Trigonal V3MnAl2C2 from first principles

V3MnAl2C2 was modelled from V3CrAl2C2 (P3m1) by replacing Cr by Mn.

How was it computed?
GPAW relaxed the cell in PBEsol, with GPAW's PBE PAW data sets, plane waves to 550 eV, Gaussian smearing of 0.1 eV. That geometry also served for SCAN+rVV10 (VASP). A copy was also relaxed with the machine-learned potential PET-OMat-S.

Computing times, on virtual CPUs of a shared Intel Xeon server
Method | k-points | One run
PBEsol (GPAW) | 15×15×3 | 3.2 min on 8 CPUs
SCAN+rVV10 (VASP) | 15×15×3 | not given
r2SCAN (Quantum ESPRESSO) | 15×15×3 | not given
PET-OMat-S | n/a | under 1 s on 1 CPU
PBEsol+DMFT (w2dynamics) | 18×18×4 | not given
One run is the wall time to compute the 8-atom cell from scratch, at fixed geometry with those k-points, plus any analysis of its bands, orbitals and charges, which differs between methods. DMFT's k-points and times are for primitive cells, which can have fewer atoms, and one run covers its bands and all the iterations of its loop.

The formation energy's elemental references include diamond-cubic C and antiferromagnetic fcc Mn. SCAN+rVV10 is the meta-GGA SCAN with nonlocal correlation for dispersion forces. The density of states is a broadened average over interpolated bands, and can be 20% or more from the value at the Fermi level itself. The spins were started parallel, and another order may lie lower.

Where are the atoms?
The crystal is trigonal, P3m1 (No. 156), with a = 2.882 Å, c = 12.845 Å. Its sites are C 1c (2/3, 1/3, 0.4195), 1c (2/3, 1/3, 0.9090); Al 1a (0, 0, 0.6742), 1b (1/3, 2/3, 0.1649); V 1a (0, 0, 0.9985), 1a (0, 0, 0.3324), 1b (1/3, 2/3, 0.5062); Mn 1b (1/3, 2/3, 0.8351).

What does the calculation predict?
Formation energy (eV/atom): PBEsol gives −0.452, PET-OMat-S gives −0.467
Spin moment per atom (μB): PBEsol gives 0.19, SCAN+rVV10 gives 0.34
Volume per atom (Å³): PBEsol gives 11.55, PET-OMat-S gives 11.77
Bulk modulus (GPa): PET-OMat-S gives 158
Density of states at E_F (states/eV per atom): PBEsol gives 0.66, SCAN+rVV10 gives 0.48

It has no band gap in PBEsol, and the states at the Fermi level are mainly V d and Mn d. Dynamical mean-field theory (PBEsol+DMFT in w2dynamics; U = 6 eV and J = 0.76 eV on Mn d; U = 4.9 eV and J = 0.64 eV on V d) describes the paramagnet at 600 K. Such results depend on U and J. The paramagnet is a metal whose quasiparticles are damped, so its mass enhancement is rough. It has a mass enhancement of 1.7 and unscreened d moments of up to 1.0 μB.

What is known of its stability?
At 0 K, PET-OMat-S finds no imaginary vibration in a supercell of 32 atoms.